Computed properties of Ga2Al2Te5S (Cm)

Ga2Al2Te5S was built from GaAlS3 (Cmc21) by replacing 83.3% of the S by Te in an ordered pattern.

We optimised the atoms and lattice with plane-wave r2SCAN+D3(BJ) in our DFT code, keeping the symmetry. For comparison we relaxed it with the hybrid HSE06+D3(BJ) (our DFT code) and rVV10 (our DFT code).

Computing times, on virtual CPUs of a shared AMD EPYC server
Method | k-points | One run
r2SCAN+D3(BJ) (our DFT code) | 7×5×7 | 3 min on 2 CPUs
rVV10 (our DFT code) | 7×5×7 | 3.3 min on 1 CPU
rSCAN (GPAW) | 7×5×7 | not given
HSE06+D3(BJ) (our DFT code) | 4×3×4 | 2.7 min on 2 CPUs
One run is the wall time to compute the 10-atom cell from scratch, at fixed geometry with those k-points, plus any analysis of its bands, orbitals and charges, which differs between methods. Semilocal runs correct the energies, forces and stresses of HSE06+D3(BJ) (our DFT code) for a coarse k-mesh, and a single run's time leaves them out.

Spin-orbit coupling is left out of the properties listed below, though the crystal holds Te. The formation energy's elemental references include the S8 molecule. HSE06+D3(BJ) (our DFT code): In tests on layered crystals, this functional made a layer's own lattice about 1% too small, and put the layers about 3% too close. The HSE06+D3(BJ) k-mesh is coarse, which can put its gap about 0.05 eV off. A review of the runs doubts the band gap, formation energy and volume per atom from HSE06+D3(BJ) (our DFT code), as this method may have relaxed the cell to another structure than the given one.

The crystal is monoclinic, Cm (No. 8), with a = 21.279 Å, b = 4.020 Å, c = 6.599 Å, β = 91.7°. Its sites are Al 2a (0.6735, 0, 0.419), 2a (0.3072, 0, 0.991); Te 2a (0.8810, 0, 0.130), 2a (0.1126, 0, 0.608), 2a (0.7725, 0, 0.700), 2a (0.5697, 0, 0.151), 2a (0.4493, 0, 0.657); S 2a (0.2203, 0, 0.201); Ga 2a (0.8854, 0, 0.527), 2a (0.1286, 0, 0.993).

Band gap (eV): r2SCAN+D3(BJ) gives 0.96, HSE06+D3(BJ) gives 1.03, rVV10 gives 0.40
Formation energy (eV/atom): r2SCAN+D3(BJ) gives −0.495, HSE06+D3(BJ) gives −0.502, rVV10 gives −0.393
Volume per atom (Å³): r2SCAN+D3(BJ) gives 28.21, HSE06+D3(BJ) gives 25.94, rVV10 gives 29.36
Bulk modulus (GPa): HSE06+D3(BJ) gives 39

In r2SCAN+D3(BJ) the gap is direct; the valence edge is mainly Te p.

At 0 K, r2SCAN+D3(BJ) finds no imaginary vibration at the zone centre, though rVV10 finds a vibration that is very soft or unstable. Its r2SCAN+D3(BJ) energy of mixing from GaAlS3 and GaAlTe3 in the Cmc21 structure is +41 meV/atom.